Tetragonal HfZrTi2Mn2Ru2 from first principles

This crystal was modelled from ZrTiMnRu (F-43m) by replacing 50% of the Zr by Hf in an ordered pattern.

We optimised the atoms and lattice with plane-wave PBEsol in our DFT code, keeping the symmetry. For comparison we relaxed it with the machine-learned potential SevenNet-l3i5.

Computing times, on virtual CPUs of a shared AMD EPYC server
Method | k-points | One run
PBEsol (our DFT code) | 8×8×6 | 1.9 min on 1 CPU
r2SCAN (our DFT code) | 8×8×6 | 2.4 min on 1 CPU
SevenNet-l3i5 | n/a | under 1 s on 1 CPU
PBEsol+DMFT (w2dynamics) | 10×10×6 | not given
One run is the wall time to compute the 8-atom cell from scratch, at fixed geometry with those k-points, plus any analysis of its bands, orbitals and charges, which differs between methods. DMFT's k-points and times are for primitive cells, which can have fewer atoms, and one run covers its bands and all the iterations of its loop.

The formation energy's elemental references include antiferromagnetic fcc Mn. The density of states is a broadened average over interpolated bands, and can be 20% or more from the value at the Fermi level itself. The spins were started parallel, and another order may lie lower.

The crystal is tetragonal (P-4m2). Its primitive cell in extended XYZ format, in Å:
8
Lattice="0 3.0925 3.0925 0 -3.0925 3.0925 6.1826 0 0" pbc="T T T"
Ti 3.091 0 0
Ti 0 0 3.092
Mn 4.637 1.546 1.546
Mn 1.546 -1.546 1.546
Hf 0 0 0
Zr 3.091 0 3.092
Ru 1.54 1.546 1.546
Ru 4.643 -1.546 1.546

Property | PBEsol | SevenNet-l3i5
Formation energy (eV/atom) | −0.415 | −0.456
Spin moment per atom (μB) | 0.08 | n/a
Volume per atom (Å³) | 14.78 | 15.50
Bulk modulus (GPa) | 195 | 188
Density of states at E_F (states/eV per atom) | 0.80 | n/a
Shear modulus (GPa) | 81 | 26
Debye temperature from elasticity (K) | 397 | 231
Highest phonon at Γ (cm⁻¹) | 288 | 258

It has no band gap in PBEsol. r2SCAN-L in the program VASP has no result, as it failed a test of convergence. The hybrid HSE03 in our DFT code has no result, as its electronic state failed the program's own checks. Dynamical mean-field theory (PBEsol+DMFT in w2dynamics; U = 6 eV and J = 0.76 eV on Mn d; U = 4.7 eV and J = 0.62 eV on Ru d; U = 3.7 eV and J = 0.57 eV on Ti d) describes the paramagnet at 600 K. Such results depend on U and J. The paramagnet is a Fermi liquid. It has a mass enhancement of 1.4 and no large unscreened d moment.

At 0 K, PBEsol finds no imaginary vibration at the zone centre, though r2SCAN in our DFT code finds it unstable, with imaginary vibration at the zone centre (down to 447i cm⁻¹).